Trigonal Na3Li2FeF8 from first principles

The starting structure is that of Li5CuF8 (R-3m), with Cu replaced by Fe, and the Li on one of its sites replaced by Na.

VASP relaxed the atoms and the lattice in PBE+U, with PBE PAW potentials (Li_sv, F, Na_pv, Fe_pv), a 520 eV cutoff, Gaussian smearing of 0.05 eV, U = 5.3 eV on Fe d and 5×5×5 k-points along the computed cell's own vectors. r2SCAN was run once at that geometry, with no U, from the same starting spins. The spins are collinear and spin–orbit coupling is left out, so no moment has an orbital part. An atom's moment is the part within a sphere round it, so the atoms' moments needn't add up to the cell's. In a test, such moments on V to Ni lay typically 0.2 to 0.4 μB from measured ordered moments. In a test, a search of spin orders like the one below ended with antiparallel spins for three in four known antiferromagnets, and with parallel ones for seven in eight ferromagnets.

Computing times, on virtual CPUs of a shared server
Method | k-points | Work | Runs | Total CPU time
PBE+U (VASP) | 5×5×5 | 1 cell of 14 atoms, relaxed | 6 | 3.2 h
r2SCAN (VASP) | 5×5×5 | 1 cell of 14 atoms, fixed geometry | 1 | 31 min
A total includes any relaxation, mostly from another method's geometry, and further runs for band edges, spin states, other properties or references, whose cells and meshes can differ.

The PBE+U formation energy is against the pure elements, each relaxed by the same method but with no U on Fe. It includes the fitted corrections of Wang et al. (2021) that the Materials Project uses: −0.462 eV for each F and −2.256 eV for each Fe. In a test on known compounds, such values lay typically 0.05 eV per atom from measured enthalpies, and over 0.18 in one case of ten. It doesn't show whether the crystal is stable against other compounds.

The crystal is trigonal (R-3m). Its 14-atom cell in JSON:
{"lattice_angstrom": [[3.1055, 1.793, 5.4081], [-3.1055, 1.793, 5.4081], [0.0, -3.5859, 5.4081]], "species": ["Li", "Li", "F", "F", "F", "F", "F", "F", "F", "F", "Na", "Na", "Na", "Fe"], "fractional": [[0.8576, 0.8576, 0.8576], [0.1424, 0.1424, 0.1424], [0.7207, 0.7207, 0.267], [0.7459, 0.7459, 0.7459], [0.7207, 0.267, 0.7207], [0.733, 0.2793, 0.2793], [0.267, 0.7207, 0.7207], [0.2793, 0.733, 0.2793], [0.2541, 0.2541, 0.2541], [0.2793, 0.2793, 0.733], [0.0, 0.5, 0.5], [0.5, 0.0, 0.5], [0.5, 0.5, 0.0], [0.5, 0.5, 0.5]]}

Spin moments in μB, in the same order of atoms:
PBE+U: 0.00 0.00 0.08 0.00 0.08 0.08 0.08 0.08 0.00 0.08 0.00 0.00 0.00 4.42
r2SCAN: 0.00 0.00 0.10 0.00 0.10 0.10 0.10 0.10 0.00 0.10 0.00 0.00 0.00 4.29

Net spin moment of the 14-atom cell: PBE+U gives 5.00 μB, r2SCAN gives 5.00 μB
Formation energy: PBE+U gives −2.935 eV/atom
Volume: PBE+U gives 12.91 Å³ per atom

In PBE+U the state given has parallel spins, and a gap at the computed k-points. Its spins started with sizes of 5 μB on Fe. The crystal was first relaxed from a start with parallel spins, and two other patterns of signs were then tried at that geometry. The first state is the one given. The nearest other had antiparallel spins that cancel, and lay within 1 meV per atom of Fe of it, above or below. So small a difference leaves the true order open. The relaxation kept the symmetry of the atoms and their starting spins. Any distortions of under 0.02 Å were then averaged out.